Relaxed structures from a DFT study of Zn on Mo's site in MoS2 (P63/mmc)

They can include metastable forms and reference structures, such as a clean host or a free molecule. Learned potentials proposed many of the starting structures, and made any amorphous part.

A periodic cell (Mo17S36Zn, charge -4), relaxed in DD-RSH-CAM:
54
Lattice="9.5196 0 0 4.7598 8.2442 0 0 0 12.4361" pbc="T T T"
S 4.747 0.896 1.548
S 1.625 0.86 1.58
S 7.862 0.877 1.574
S 3.139 3.644 1.602
S 6.335 3.655 1.595
S 9.492 3.752 1.559
S 4.748 6.41 1.605
S 7.928 6.42 1.576
S 11.083 6.422 1.553
Mo 3.22 1.787 3.122
Mo 6.255 1.807 3.114
Zn 9.535 1.846 3.114
Mo 4.737 4.567 3.118
Mo 7.906 4.631 3.111
Mo 11.087 4.642 3.112
Mo 6.374 7.277 3.125
Mo 9.508 7.325 3.118
Mo 12.628 7.263 3.121
S 3.136 3.648 4.633
S 6.34 3.656 4.63
S 4.744 6.405 4.641
S 1.642 0.852 4.676
S 4.753 0.896 4.688
S 7.868 0.875 4.656
S 9.492 3.733 4.657
S 7.934 6.41 4.66
S 11.081 6.415 4.681
S 3.174 1.833 7.788
S 6.349 1.828 7.788
S 9.524 1.836 7.79
S 4.765 4.584 7.785
S 7.931 4.577 7.788
S 11.106 4.58 7.791
S 6.341 7.327 7.788
S 9.52 7.33 7.791
S 12.692 7.334 7.784
Mo 1.594 0.913 9.327
Mo 4.763 0.92 9.329
Mo 7.94 0.92 9.328
Mo 3.185 3.671 9.328
Mo 6.347 3.663 9.329
Mo 9.522 3.674 9.33
Mo 4.759 6.418 9.329
Mo 7.925 6.411 9.329
Mo 11.112 6.416 9.328
S 3.172 1.832 10.868
S 6.351 1.828 10.873
S 9.525 1.834 10.867
S 4.765 4.585 10.871
S 7.928 4.577 10.867
S 11.109 4.581 10.867
S 6.343 7.33 10.87
S 9.521 7.328 10.866
S 12.691 7.333 10.87

A periodic cell (Mo17S36Zn, charge -2), relaxed in DD-RSH-CAM:
54
Lattice="9.5196 0 0 4.7598 8.2442 0 0 0 12.4361" pbc="T T T"
S 7.963 6.426 1.539
S 1.663 0.845 1.56
S 4.748 0.917 1.563
S 7.851 0.863 1.562
S 3.178 3.67 1.578
S 6.367 3.658 1.581
S 9.503 3.768 1.565
S 4.762 6.442 1.585
S 11.09 6.409 1.551
Mo 3.205 1.831 3.101
Mo 6.286 1.817 3.104
Zn 9.526 1.846 3.119
Mo 4.773 4.592 3.102
Mo 11.119 4.623 3.103
Mo 7.931 4.663 3.103
Mo 6.424 7.279 3.101
Mo 9.516 7.324 3.102
Mo 12.633 7.277 3.103
S 1.664 0.842 4.645
S 4.747 0.915 4.642
S 3.178 3.67 4.626
S 6.367 3.658 4.624
S 9.504 3.772 4.647
S 4.763 6.442 4.62
S 7.845 0.857 4.653
S 7.962 6.427 4.665
S 11.091 6.407 4.653
S 3.173 1.833 7.789
S 6.348 1.831 7.788
S 9.52 1.833 7.788
S 4.76 4.581 7.79
S 7.934 4.58 7.789
S 11.106 4.58 7.788
S 6.347 7.329 7.79
S 9.521 7.331 7.79
S 12.693 7.33 7.788
Mo 1.591 0.919 9.325
Mo 4.764 0.922 9.326
Mo 7.936 0.919 9.325
Mo 3.176 3.667 9.325
Mo 6.351 3.666 9.325
Mo 9.523 3.669 9.325
Mo 4.763 6.417 9.326
Mo 7.936 6.415 9.326
Mo 11.112 6.415 9.325
S 3.172 1.832 10.863
S 6.348 1.831 10.864
S 9.52 1.832 10.862
S 4.761 4.58 10.861
S 7.934 4.58 10.861
S 11.107 4.58 10.862
S 6.348 7.33 10.863
S 9.522 7.329 10.861
S 12.693 7.33 10.863

A periodic cell (Mo17S36Zn), relaxed in DD-RSH-CAM:
54
Lattice="9.5196 0 0 4.7598 8.2442 0 0 0 12.4361" pbc="T T T"
S 1.723 0.806 1.529
S 9.493 3.838 1.544
S 7.963 6.43 1.514
S 4.8 0.915 1.576
S 7.939 0.913 1.579
S 3.123 3.638 1.597
S 6.352 3.663 1.587
S 4.76 6.406 1.58
S 11.123 6.447 1.576
Mo 3.209 1.752 3.103
Mo 6.336 1.828 3.117
Zn 9.632 1.898 3.092
Mo 4.74 4.563 3.111
Mo 7.881 4.695 3.115
Mo 11.056 4.654 3.11
Mo 6.412 7.222 3.104
Mo 9.526 7.335 3.111
Mo 12.691 7.312 3.115
S 4.788 0.915 4.646
S 3.121 3.633 4.619
S 6.35 3.666 4.643
S 4.764 6.406 4.64
S 11.12 6.443 4.648
S 1.701 0.817 4.663
S 7.93 0.909 4.653
S 9.495 3.837 4.679
S 7.959 6.436 4.706
S 3.185 1.838 7.792
S 6.358 1.838 7.791
S 9.533 1.839 7.791
S 4.768 4.586 7.792
S 7.943 4.587 7.792
S 11.118 4.588 7.79
S 6.357 7.335 7.794
S 9.533 7.338 7.793
S 12.705 7.337 7.79
Mo 1.602 0.926 9.327
Mo 4.776 0.928 9.326
Mo 7.949 0.927 9.325
Mo 3.187 3.673 9.325
Mo 6.361 3.674 9.325
Mo 9.535 3.675 9.324
Mo 4.774 6.422 9.325
Mo 7.948 6.423 9.325
Mo 11.123 6.423 9.325
S 3.185 1.838 10.861
S 6.359 1.839 10.86
S 9.532 1.84 10.86
S 4.769 4.585 10.858
S 7.944 4.587 10.856
S 11.117 4.588 10.859
S 6.357 7.334 10.858
S 9.534 7.335 10.858
S 12.704 7.336 10.86

A periodic cell (Mo17S36Zn, charge -1, net moment 1 μB), relaxed in DD-RSH-CAM:
54
Lattice="9.5196 0 0 4.7598 8.2442 0 0 0 12.4361" pbc="T T T"
S 1.659 0.859 1.542
S 9.507 3.765 1.542
S 4.769 0.906 1.556
S 7.888 0.887 1.555
S 3.15 3.653 1.588
S 6.356 3.658 1.587
S 4.759 6.421 1.586
S 7.947 6.424 1.552
S 11.099 6.428 1.555
Mo 3.214 1.79 3.103
Mo 6.303 1.802 3.105
Zn 9.556 1.863 3.117
Mo 4.75 4.572 3.103
Mo 7.934 4.641 3.104
Mo 11.09 4.639 3.104
Mo 6.396 7.299 3.103
Mo 9.522 7.332 3.103
Mo 12.645 7.305 3.103
S 3.151 3.652 4.619
S 6.356 3.659 4.621
S 4.759 6.421 4.621
S 1.661 0.856 4.667
S 4.766 0.905 4.651
S 7.881 0.885 4.66
S 9.507 3.77 4.671
S 7.947 6.424 4.655
S 11.1 6.428 4.651
S 3.173 1.832 7.79
S 6.347 1.831 7.789
S 9.52 1.833 7.789
S 4.759 4.58 7.79
S 7.933 4.58 7.79
S 11.106 4.58 7.789
S 6.345 7.329 7.79
S 9.519 7.329 7.791
S 12.694 7.33 7.789
Mo 1.59 0.919 9.325
Mo 4.764 0.921 9.325
Mo 7.937 0.92 9.324
Mo 3.176 3.667 9.325
Mo 6.35 3.667 9.324
Mo 9.523 3.668 9.324
Mo 4.763 6.416 9.325
Mo 7.935 6.415 9.325
Mo 11.111 6.416 9.324
S 3.173 1.831 10.86
S 6.348 1.831 10.86
S 9.52 1.833 10.86
S 4.76 4.579 10.859
S 7.933 4.579 10.859
S 11.106 4.58 10.859
S 6.346 7.329 10.86
S 9.52 7.327 10.858
S 12.693 7.33 10.86
